Crystal record: Sr2Pt2Al3 (C2/m)

The starting structure is a calculated one from the Alexandria database (agm003309452).

We optimised the atoms and lattice with plane-wave r2SCAN in our DFT code, keeping the symmetry. For comparison we relaxed it with the hybrid HSE06 (our DFT code), PBEsol (our DFT code) and the machine-learned potential PET-MAD-S 1.6.

Computing times, on virtual CPUs of a shared AMD EPYC server
Method | k-points | One run
r2SCAN (our DFT code) | 9×9×5 | 74 s on 1 CPU
PBEsol (our DFT code) | 9×9×5 | 57 s on 1 CPU
v2-sregTM (VASP) | 9×9×5 | not given
r2SCAN+SOC (our DFT code) | 9×9×5 | 1.8 min on 2 CPUs
HSE06 (our DFT code) | 7×7×4 | 43 s on 4 CPUs
PET-MAD-S 1.6 | n/a | under 1 s on 1 CPU
One run is the wall time to compute the 7-atom cell from scratch, at fixed geometry with those k-points, plus any analysis of its bands, orbitals and charges, which differs between methods.

HSE06 tends to make a metal's bands too wide and its moments too large, so a GGA is often nearer to measurement. The density of states is a broadened average over interpolated bands, and can be 20% or more from the value at the Fermi level itself.

data_Sr2Pt2Al3
_symmetry_space_group_name_H-M 'C2/m'
_symmetry_Int_Tables_number 12
_cell_length_a 11.473
_cell_length_b 4.185
_cell_length_c 7.551
_cell_angle_alpha 90
_cell_angle_beta 120.86
_cell_angle_gamma 90
loop_
_atom_site_label
_atom_site_fract_x
_atom_site_fract_y
_atom_site_fract_z
Al1 0 0 0
Al2 0.1588 0 0.4326
Sr1 0.3629 0 0.2346
Pt1 0.6275 0 0.2091

Property | r2SCAN | HSE06 | PBEsol | PET-MAD-S 1.6
Formation energy (eV/atom) | −0.899 | −0.911 | −0.811 | −0.907
Volume per atom (Å³) | 22.23 | 22.26 | 21.71 | 22.32
Bulk modulus (GPa) | 75 | 72 | 74 | 70
Density of states within 0.4 eV of E_F (states/eV per atom) | 0.40 | 0.33 | 0.43 | n/a
Shear modulus (GPa) | 41 | 41 | 40 | 40
Debye temperature from elasticity (K) | 286 | 288 | 284 | 283

It has no band gap in r2SCAN. It has none in HSE06 either.

At 0 K, PBEsol finds no imaginary vibration at the zone centre.